Relaxed structures: TiNi2Ga

Films of TiNi2Ga with (110) faces were cut to different thicknesses. Each has the bulk's composition, and bare surfaces. The in-plane lattice was held at the bulk's, and all atoms relaxed.

The (110) surface of TiNi2Ga (P4/mmm), 4.3 Å film, relaxed in r2SCAN:
8
Lattice="5.5755 0 0 0 4.2736 0 0 0 15.1309" pbc="T T F"
Ga 0 2.137 6.261
Ti 2.788 2.137 6.466
Ni 1.356 0 6.749
Ni 4.22 0 6.749
Ni 1.356 2.137 8.382
Ni 4.22 2.137 8.382
Ti 2.788 0 8.665
Ga 0 0 8.87

The (110) surface of TiNi2Ga (P4/mmm), 4.3 Å film, relaxed in PBEsol:
8
Lattice="5.5416 0 0 0 4.2618 0 0 0 15.1309" pbc="T T F"
Ga 0 2.131 6.267
Ti 2.771 2.131 6.468
Ni 1.351 0 6.749
Ni 4.19 0 6.749
Ni 1.351 2.131 8.382
Ni 4.19 2.131 8.382
Ti 2.771 0 8.663
Ga 0 0 8.864

The (110) surface of TiNi2Ga (P4/mmm), 6.4 Å film, relaxed in r2SCAN:
12
Lattice="5.5755 0 0 0 4.2736 0 0 0 17.2617" pbc="T T F"
Ga 0 2.137 6.381
Ti 2.788 2.137 6.463
Ni 1.384 0 6.654
Ni 4.192 0 6.654
Ga 0 0 8.631
Ti 2.788 0 8.631
Ni 1.458 2.137 8.631
Ni 4.117 2.137 8.631
Ni 1.384 0 10.607
Ni 4.192 0 10.607
Ti 2.788 2.137 10.799
Ga 0 2.137 10.88

The (110) surface of TiNi2Ga (P4/mmm), 6.4 Å film, relaxed in PBEsol:
12
Lattice="5.5416 0 0 0 4.2618 0 0 0 17.2617" pbc="T T F"
Ga 0 2.131 6.383
Ti 2.771 2.131 6.473
Ni 1.376 0 6.654
Ni 4.166 0 6.654
Ga 0 0 8.631
Ti 2.771 0 8.631
Ni 1.452 2.131 8.631
Ni 4.09 2.131 8.631
Ni 1.376 0 10.608
Ni 4.166 0 10.608
Ti 2.771 2.131 10.789
Ga 0 2.131 10.878

The (110) surface of TiNi2Ga (P4/mmm), 8.5 Å film, relaxed in r2SCAN:
16
Lattice="5.5755 0 0 0 4.2736 0 0 0 19.3926" pbc="T T F"
Ga 0 2.137 6.329
Ti 2.788 2.137 6.401
Ni 1.337 0 6.706
Ni 4.238 0 6.706
Ni 1.454 2.137 8.467
Ni 4.121 2.137 8.467
Ti 2.788 0 8.629
Ga 0 0 8.782
Ga 0 2.137 10.61
Ti 2.788 2.137 10.763
Ni 1.454 0 10.925
Ni 4.121 0 10.925
Ni 1.337 2.137 12.687
Ni 4.238 2.137 12.687
Ti 2.788 0 12.991
Ga 0 0 13.064

The (110) surface of TiNi2Ga (P4/mmm), 8.5 Å film, relaxed in PBEsol:
16
Lattice="5.5416 0 0 0 4.2618 0 0 0 19.3926" pbc="T T F"
Ga 0 2.131 6.335
Ti 2.771 2.131 6.409
Ni 1.334 0 6.713
Ni 4.208 0 6.713
Ni 1.446 2.131 8.466
Ni 4.095 2.131 8.466
Ti 2.771 0 8.636
Ga 0 0 8.785
Ga 0 2.131 10.607
Ti 2.771 2.131 10.757
Ni 1.446 0 10.926
Ni 4.095 0 10.926
Ni 1.334 2.131 12.68
Ni 4.208 2.131 12.68
Ti 2.771 0 12.984
Ga 0 0 13.057
